Monoclinic CaOCl from first principles

This crystal was derived from CaOF (C2/m) by replacing F by Cl.

Method
VASP relaxed the cell in r2SCAN, with PBE PAW potentials (O, Cl, Ca_sv), a 520 eV cutoff, Gaussian smearing of 0.02 eV. That geometry also served for the hybrid HSE06 (Quantum ESPRESSO).

Computing times, on virtual CPUs of a shared AMD EPYC server
Method | k-points | One run
r2SCAN (VASP) | 7×7×4 | not given
revTPSS (VASP) | 7×7×4 | not given
HSE06 (Quantum ESPRESSO) | 4×4×2 | 3 min on 16 CPUs
DD-r2SCANH (VASP) | 4×4×2 | not given
HSE06+BSE (VASP) | 7×7×4 | not given
One run is the wall time to compute the 6-atom cell from scratch, at fixed geometry with those k-points, plus any analysis of its bands, orbitals and charges, which differs between methods. One run of DD-r2SCANH (VASP) leaves out the run for its permittivity. The time of a method with +BSE in its name includes its semilocal bands and screening, but not the run whose gap it borrows.

The cell's proportions changed by 45% as it relaxed. For the thermal conductivity, force constants were fitted to randomly displaced supercells, with k-meshes of their own, for the phonons' Boltzmann equation with three-phonon, four-phonon and isotope scattering. The crystal is perfect, ordered and at its 0 K volume, and conduction and scattering by electrons are left out. With r2SCAN or PBEsol, half of about 90 measured crystals came within a fifth and nine in ten within a factor of 2, not counting the softest and most anharmonic, for which no value is given. Heat that tunnels between modes is added, by Wigner's formula. Where no program gave Born charges under r2SCAN, PBEsol's were used, which in eleven tests changed a value by up to 4%. A learned potential lacks long-range dipole forces, and is typically 10 to 25% from DFT.

Structure
The crystal is monoclinic (C2/m). Its primitive cell in extended XYZ format, in Å:
6
Lattice="3.28 -2.038 0.0061 3.28 2.038 0.0061 -0.8767 0 9.1185" pbc="T T T"
O 2.317 0 5.114
O 3.366 0 4.017
Cl 0.271 0 7.548
Cl 5.413 0 1.582
Ca 1.143 0 3.039
Ca 4.54 0 6.091

Properties
Property | Method and value
Band gap (eV) | r2SCAN gives 4.09, HSE06 gives 5.47
Formation energy (eV/atom) | r2SCAN gives −2.422
Volume per atom (Å³) | r2SCAN gives 20.32
Mean lattice thermal conductivity at 300 K (W/(m K)) | r2SCAN gives 3.84

In r2SCAN the gap is indirect; the valence edge is mainly O p. The hybrid DD-r2SCANH in the program VASP disagrees on the band gap, giving 7.48 eV. N12 in the program VASP has no result, as it relaxes the crystal to another structure. Excitons were added by the Bethe-Salpeter equation (HSE06+BSE, in VASP), on PBEsol bands moved rigidly to the gap of HSE06. In tests, such excitons' binding energies lay up to 35% above those of published calculations. The ions are held still. In a polar crystal their screening weakens the real binding, at times severalfold if it is well under 1 eV. HSE06's gap is often 1 to 3 eV too narrow in a wide-gap crystal, and about 1 eV in a thin film, which puts the excitons too low by as much, and an index up to 15% too high. In HSE06+BSE, the lowest direct exciton's binding energy is 3.23 eV and the lowest bright exciton's energy is 4.71 eV. The binding energy counts from the smallest direct gap, and that exciton is dark or weak.

Stability
At 0 K, r2SCAN finds no imaginary vibration at the zone centre.